Relaxed structures: InGaP2

In strained InGaP2, one In atom in 8 (site 2 of 2) was replaced by Cd, Sn or Pb. All runs used one cell of 32 atoms, in which the atoms and the lattice normal to the strained plane relaxed.

InGaP2 (R3m), under -1% of biaxial strain in the (0001) plane ({111} on the underlying cubic axes), relaxed in PBE (VASP):
{"group": "R3m", "cell": {"a": 4.012, "c": 40.046}, "sites": [["Ga", "3a", 0, 0, 0.4973], ["Ga", "3a", 0, 0, 0.7522], ["In", "3a", 0, 0, 0.002], ["In", "3a", 0, 0, 0.247], ["P", "3a", 0, 0, 0.1828], ["P", "3a", 0, 0, 0.4376], ["P", "3a", 0, 0, 0.6929], ["P", "3a", 0, 0, 0.9381]]}

Cd substituting for In (site 2 of 2) in InGaP2 (R3m), under -1% of biaxial strain in the (0001) plane ({111} on the underlying cubic axes), 1 in 8, spin-polarized, relaxed in PBE (VASP):
{"group": "R3m", "cell": {"a": 8.024, "c": 40.182}, "sites": [["Cd", "3a", 0, 0, 0.7553], ["Ga", "3a", 0, 0, 0.2478], ["Ga", "3a", 0, 0, 0.5024], ["Ga", "9b", 0.0022, 0.5011, 0.5028], ["Ga", "9b", 0.1667, 0.3334, 0.5809], ["In", "3a", 0, 0, 0.998], ["In", "9b", 0.001, 0.5005, 0.9984], ["In", "9b", 0.168, 0.336, 0.0862], ["P", "3a", 0, 0, 0.0617], ["P", "3a", 0, 0, 0.3067], ["P", "3a", 0, 0, 0.5621], ["P", "3a", 0, 0, 0.8181], ["P", "9b", 0.0005, 0.5002, 0.817], ["P", "9b", 0.0006, 0.5003, 0.3069], ["P", "9b", 0.1672, 0.3344, 0.8957], ["P", "9b", 0.1685, 0.337, 0.3947]]}

Sn substituting for In (site 2 of 2) in InGaP2 (R3m), under -1% of biaxial strain in the (0001) plane ({111} on the underlying cubic axes), 1 in 8, relaxed in PBE (VASP):
{"group": "R3m", "cell": {"a": 8.024, "c": 40.238}, "sites": [["Ga", "3a", 0, 0, 0.2473], ["Ga", "3a", 0, 0, 0.5031], ["Ga", "9b", 0.1668, 0.3337, 0.5806], ["Ga", "9b", 0.1676, 0.3352, 0.8364], ["In", "3a", 0, 0, 0.9977], ["In", "9b", 0.0032, 0.5016, 0.7541], ["In", "9b", 0.1668, 0.3335, 0.3306], ["P", "3a", 0, 0, 0.0616], ["P", "3a", 0, 0, 0.3067], ["P", "3a", 0, 0, 0.5625], ["P", "3a", 0, 0, 0.8179], ["P", "9b", 0.0002, 0.5001, 0.5624], ["P", "9b", 0.0027, 0.5013, 0.0617], ["P", "9b", 0.1668, 0.3336, 0.1511], ["P", "9b", 0.1669, 0.3338, 0.64], ["Sn", "3a", 0, 0, 0.7531]]}

Pb substituting for In (site 2 of 2) in InGaP2 (R3m), under -1% of biaxial strain in the (0001) plane ({111} on the underlying cubic axes), 1 in 8, relaxed in PBE (VASP):
{"group": "R3m", "cell": {"a": 8.024, "c": 40.478}, "sites": [["Ga", "3a", 0, 0, 0.2479], ["Ga", "3a", 0, 0, 0.503], ["Ga", "9b", 0.1669, 0.3337, 0.581], ["Ga", "9b", 0.168, 0.3359, 0.8371], ["In", "3a", 0, 0, 0.998], ["In", "9b", 0.0014, 0.5007, 0.997], ["In", "9b", 0.0014, 0.5007, 0.7534], ["P", "3a", 0, 0, 0.0617], ["P", "3a", 0, 0, 0.3062], ["P", "3a", 0, 0, 0.5623], ["P", "3a", 0, 0, 0.8217], ["P", "9b", 0, 0.5, 0.8173], ["P", "9b", 0.0118, 0.5059, 0.0602], ["P", "9b", 0.167, 0.3341, 0.64], ["P", "9b", 0.1674, 0.3349, 0.896], ["Pb", "3a", 0, 0, 0.7538]]}
